Relaxed structures: NaTi5Se8

One point defect at a time was put into NaTi5Se8: Se vacancy (site 3 of 4); Na interstitial. The perfect cell has 28 atoms. Its lattice was held, and the atoms relaxed.

A neutral Se vacancy (site 3 of 4) in NaTi5Se8 (C2/m), 28-atom cell, relaxed in r2SCAN:
27
Lattice="0 7.1935 0 2.3847 0 -8.7044 -9.4997 -1.7984 0.0548" pbc="T T T"
Se -0.741 1.797 -8.661
Na -6.528 1.802 -8.433
Ti -2.001 0.039 -7.287
Ti -2 3.556 -7.291
Se 0.154 -0.057 -5.926
Se -6.31 0.001 -5.942
Se -6.318 3.593 -5.91
Se 0.157 3.654 -5.934
Se -3.041 5.391 -5.754
Se -3.089 1.8 -5.728
Ti 1.13 1.805 -4.423
Ti -5.403 5.398 -4.373
Ti -1.774 -0.015 -4.296
Ti -5.384 1.794 -4.335
Ti -1.758 3.61 -4.286
Ti 1.12 5.386 -4.331
Se -4.114 -0.03 -2.88
Se -4.114 3.624 -2.882
Se -7.362 1.779 -2.809
Se -7.37 5.413 -2.82
Se -0.865 1.794 -2.746
Se -0.892 5.397 -2.671
Ti -5.314 5.397 -1.35
Ti -5.221 1.793 -1.332
Se -6.465 -0.005 0.022
Se -6.469 3.599 0.01
Na -9.01 5.419 -0.032

A neutral Se vacancy (site 3 of 4) in NaTi5Se8 (C2/m), 28-atom cell, relaxed in PBEsol:
27
Lattice="0 7.0027 0 2.2964 0 -8.6468 -9.2819 -1.7507 0.0178" pbc="T T T"
Se -4.074 -0.006 -8.609
Se -0.623 1.752 -8.636
Se -4.077 3.504 -8.622
Ti -1.986 0.076 -7.304
Ti -1.985 3.426 -7.307
Se -6.18 0.011 -6
Se -6.191 3.491 -5.972
Se 0.168 -0.053 -5.931
Se 0.166 3.556 -5.928
Se -3.018 1.752 -5.681
Se -2.953 5.251 -5.726
Ti -5.354 1.747 -4.361
Ti 1.117 1.749 -4.374
Ti -5.355 5.257 -4.419
Ti 1.107 5.253 -4.287
Ti -1.658 -0.028 -4.238
Ti -1.655 3.53 -4.231
Se -4.024 -0.021 -2.917
Se -4.026 3.521 -2.919
Se -7.173 5.268 -2.762
Se -7.196 1.734 -2.747
Se -0.836 1.748 -2.661
Se -0.864 5.255 -2.572
Ti -5.047 1.746 -1.262
Ti -5.097 5.255 -1.27
Na -9.021 1.731 -0.024
Na -9.018 5.274 -0.047

A neutral Na interstitial in NaTi5Se8 (C2/m), 28-atom cell, relaxed in r2SCAN:
29
Lattice="0 7.1935 0 2.3847 0 -8.7044 -9.4997 -1.7984 0.0548" pbc="T T T"
Se -0.667 1.85 -8.591
Se -0.708 5.349 -8.59
Na -5.438 5.4 -7.581
Ti -1.878 0.009 -7.271
Ti -1.907 3.591 -7.247
Se 0.264 0.002 -5.839
Se -6.267 0.056 -5.834
Se -6.267 3.544 -5.836
Se 0.24 3.596 -5.818
Se -3.001 1.788 -5.692
Se -3.006 5.406 -5.686
Ti -1.678 0.013 -4.28
Ti -5.302 1.803 -4.267
Ti -1.712 3.584 -4.285
Ti -5.365 5.393 -4.265
Ti -8.286 -0.004 -4.247
Ti -8.288 3.602 -4.248
Se -4.011 -0.017 -2.882
Se -4.021 3.615 -2.883
Se -7.276 1.8 -2.75
Se -0.797 1.835 -2.695
Se -7.314 5.395 -2.718
Se -0.801 5.356 -2.706
Ti -5.082 1.801 -1.343
Ti -5.151 5.394 -1.32
Na -1.223 -0.015 -0.672
Se -6.322 0.07 -0.008
Na -8.939 1.79 0.007
Se -6.336 3.526 -0.005

A neutral Na interstitial in NaTi5Se8 (C2/m), 28-atom cell, relaxed in PBEsol:
29
Lattice="0 7.0027 0 2.2964 0 -8.6468 -9.2819 -1.7507 0.0178" pbc="T T T"
Na -6.857 1.735 -8.622
Se -0.576 1.801 -8.598
Se -0.632 5.211 -8.607
Na -5.196 5.256 -7.468
Ti -1.874 0.007 -7.318
Ti -1.908 3.499 -7.298
Se 0.243 0.002 -5.859
Se -6.184 0.071 -5.881
Se -6.182 3.435 -5.878
Se 0.224 3.502 -5.85
Se -2.957 1.742 -5.684
Se -2.943 5.263 -5.662
Ti -5.27 1.75 -4.288
Ti -1.628 3.484 -4.253
Ti -5.34 5.256 -4.296
Ti -8.13 0 -4.249
Ti -1.608 0.017 -4.239
Ti -8.134 3.504 -4.248
Se -3.932 -0.024 -2.92
Se -3.941 3.528 -2.925
Se -7.145 1.752 -2.703
Se -7.185 5.253 -2.671
Se -0.815 1.782 -2.628
Se -0.822 5.218 -2.64
Ti -4.903 1.753 -1.332
Ti -5.007 5.252 -1.287
Na -0.861 -0.021 -0.471
Se -6.227 0.108 -0.054
Se -6.244 3.392 -0.056
